Relaxed structures: Ta3Ir5

One point defect at a time was put into Ta3Ir5: Ta vacancy (next to 8 Ir and 4 Ta); Ta vacancy (next to 10 Ir and 2 Ta); Ir vacancy (site 1 of 3). The perfect cell has 32 atoms. Its lattice was held, and the atoms relaxed.

Ta3Ir5 (Cmmm), relaxed in r2SCAN:
{"group": "Cmmm", "cell": {"a": 7.728, "b": 8.063, "c": 3.965}, "sites": [["Ir", "2b", 0, 0.5, 0], ["Ir", "4e", 0.25, 0.25, 0], ["Ir", "4h", 0.2409, 0, 0.5], ["Ta", "2a", 0, 0, 0], ["Ta", "4j", 0, 0.2729, 0.5]]}

Ta3Ir5 (Cmmm), relaxed in PBEsol:
{"group": "Cmmm", "cell": {"a": 7.721, "b": 7.999, "c": 3.944}, "sites": [["Ir", "2b", 0, 0.5, 0], ["Ir", "4e", 0.25, 0.25, 0], ["Ir", "4h", 0.2436, 0, 0.5], ["Ta", "2a", 0, 0, 0], ["Ta", "4j", 0, 0.2691, 0.5]]}

A neutral Ta vacancy (next to 8 Ir and 4 Ta) in Ta3Ir5 (Cmmm), 32-atom cell, relaxed in r2SCAN:
{"group": "Fmmm", "cell": {"a": 7.931, "b": 15.456, "c": 16.126}, "sites": [["Ir", "8h", 0, 0.2488, 0.5], ["Ir", "8i", 0, 0, 0.2493], ["Ir", "16k", 0.25, 0.1286, 0.25], ["Ir", "16m", 0, 0.1223, 0.3739], ["Ir", "16m", 0, 0.1275, 0.1243], ["Ir", "16o", 0.2442, 0.1173, 0], ["Ta", "4b", 0, 0, 0.5], ["Ta", "8c", 0, 0.25, 0.25], ["Ta", "16j", 0.25, 0.25, 0.1128], ["Ta", "16n", 0.2344, 0, 0.1319]]}

A neutral Ta vacancy (next to 8 Ir and 4 Ta) in Ta3Ir5 (Cmmm), 32-atom cell, relaxed in PBEsol:
{"group": "Fmmm", "cell": {"a": 7.887, "b": 15.442, "c": 15.997}, "sites": [["Ir", "8h", 0, 0.2489, 0.5], ["Ir", "8i", 0, 0, 0.2497], ["Ir", "16k", 0.25, 0.1273, 0.25], ["Ir", "16m", 0, 0.1224, 0.3739], ["Ir", "16m", 0, 0.1271, 0.1241], ["Ir", "16o", 0.2445, 0.1191, 0], ["Ta", "4b", 0, 0, 0.5], ["Ta", "8c", 0, 0.25, 0.25], ["Ta", "16j", 0.25, 0.25, 0.1148], ["Ta", "16n", 0.2357, 0, 0.1304]]}

A neutral Ta vacancy (next to 10 Ir and 2 Ta) in Ta3Ir5 (Cmmm), 32-atom cell, relaxed in r2SCAN:
{"group": "Fmm2", "cell": {"a": 7.931, "b": 15.456, "c": 16.126}, "sites": [["Ir", "8b", 0.25, 0.25, 0.2485], ["Ir", "8c", 0, 0.1113, 0.7486], ["Ir", "8c", 0, 0.1232, 0.2487], ["Ir", "8c", 0, 0.131, 0.0006], ["Ir", "8c", 0, 0.1325, 0.4993], ["Ir", "8d", 0.2487, 0, 0.4989], ["Ir", "16e", 0.2489, 0.1246, 0.125], ["Ir", "16e", 0.2498, 0.126, 0.8749], ["Ta", "4a", 0, 0, 0.1074], ["Ta", "4a", 0, 0, 0.6126], ["Ta", "4a", 0, 0, 0.8896], ["Ta", "8b", 0.25, 0.25, 0.0004], ["Ta", "8c", 0, 0.2463, 0.8618], ["Ta", "8c", 0, 0.2463, 0.6376], ["Ta", "8d", 0.2272, 0, 0.2585]]}

A neutral Ta vacancy (next to 10 Ir and 2 Ta) in Ta3Ir5 (Cmmm), 32-atom cell, relaxed in PBEsol:
{"group": "Fmm2", "cell": {"a": 7.887, "b": 15.442, "c": 15.997}, "sites": [["Ir", "8b", 0.25, 0.25, 0.2514], ["Ir", "8c", 0, 0.1131, 0.7513], ["Ir", "8c", 0, 0.1238, 0.2515], ["Ir", "8c", 0, 0.1296, 0.4995], ["Ir", "8c", 0, 0.1304, 0.0015], ["Ir", "8d", 0.249, 0, 0.0009], ["Ir", "16e", 0.2491, 0.1243, 0.375], ["Ir", "16e", 0.2497, 0.1253, 0.125], ["Ta", "4a", 0, 0, 0.3909], ["Ta", "4a", 0, 0, 0.6118], ["Ta", "4a", 0, 0, 0.886], ["Ta", "8b", 0.25, 0.25, 0.4998], ["Ta", "8c", 0, 0.2463, 0.6365], ["Ta", "8c", 0, 0.2465, 0.8645], ["Ta", "8d", 0.2272, 0, 0.2413]]}

A neutral Ir vacancy (site 1 of 3) in Ta3Ir5 (Cmmm), 32-atom cell, relaxed in r2SCAN:
{"group": "Fmmm", "cell": {"a": 7.931, "b": 15.456, "c": 16.126}, "sites": [["Ir", "4a", 0, 0, 0], ["Ir", "8c", 0, 0.25, 0.25], ["Ir", "16k", 0.25, 0.1185, 0.25], ["Ir", "16m", 0, 0.1232, 0.1249], ["Ir", "16m", 0, 0.1276, 0.3731], ["Ir", "16o", 0.2485, 0.1316, 0], ["Ta", "8h", 0, 0.2458, 0.5], ["Ta", "8i", 0, 0, 0.246], ["Ta", "16j", 0.25, 0.25, 0.1385], ["Ta", "16n", 0.2323, 0, 0.3951]]}

A neutral Ir vacancy (site 1 of 3) in Ta3Ir5 (Cmmm), 32-atom cell, relaxed in PBEsol:
{"group": "Fmmm", "cell": {"a": 7.887, "b": 15.442, "c": 15.997}, "sites": [["Ir", "4b", 0, 0, 0.5], ["Ir", "8c", 0, 0.25, 0.25], ["Ir", "16k", 0.25, 0.1199, 0.25], ["Ir", "16m", 0, 0.1233, 0.375], ["Ir", "16m", 0, 0.1275, 0.1271], ["Ir", "16o", 0.2482, 0.1307, 0.5], ["Ta", "8h", 0, 0.2461, 0], ["Ta", "8i", 0, 0, 0.2539], ["Ta", "16j", 0.25, 0.25, 0.1368], ["Ta", "16n", 0.2334, 0, 0.1067]]}
